Relaxed structures: Na2Se

A uniaxial stress strained Na2Se along [001]. Positive strain is tensile. The atoms and the rest of the lattice relaxed, so that the only stress is the imposed one.

Na2Se (Fm-3m), relaxed in PBE (VASP):
{"group": "Fm-3m", "cell": {"a": 6.837}, "sites": [["Na", "8c", 0.25, 0.25, 0.25], ["Se", "4a", 0, 0, 0]]}

Na2Se (Fm-3m), -2% uniaxial strain along [001], relaxed in PBE (VASP):
{"group": "I4/mmm", "cell": {"a": 4.859, "c": 6.701}, "sites": [["Na", "4d", 0, 0.5, 0.25], ["Se", "2a", 0, 0, 0]]}

Na2Se (Fm-3m), -1% uniaxial strain along [001], relaxed in PBE (VASP):
{"group": "I4/mmm", "cell": {"a": 4.847, "c": 6.769}, "sites": [["Na", "4d", 0, 0.5, 0.25], ["Se", "2a", 0, 0, 0]]}

Na2Se (Fm-3m), +1% uniaxial strain along [001], relaxed in PBE (VASP):
{"group": "I4/mmm", "cell": {"a": 4.823, "c": 6.906}, "sites": [["Na", "4d", 0, 0.5, 0.25], ["Se", "2a", 0, 0, 0]]}

Na2Se (Fm-3m), +2% uniaxial strain along [001], relaxed in PBE (VASP):
{"group": "I4/mmm", "cell": {"a": 4.812, "c": 6.974}, "sites": [["Na", "4d", 0, 0.5, 0.25], ["Se", "2a", 0, 0, 0]]}

Na2Se (Fm-3m), +2% uniaxial strain along [001], other dimensions held, relaxed in PBE (VASP):
{"group": "I4/mmm", "cell": {"a": 4.835, "c": 6.974}, "sites": [["Na", "4d", 0, 0.5, 0.25], ["Se", "2a", 0, 0, 0]]}
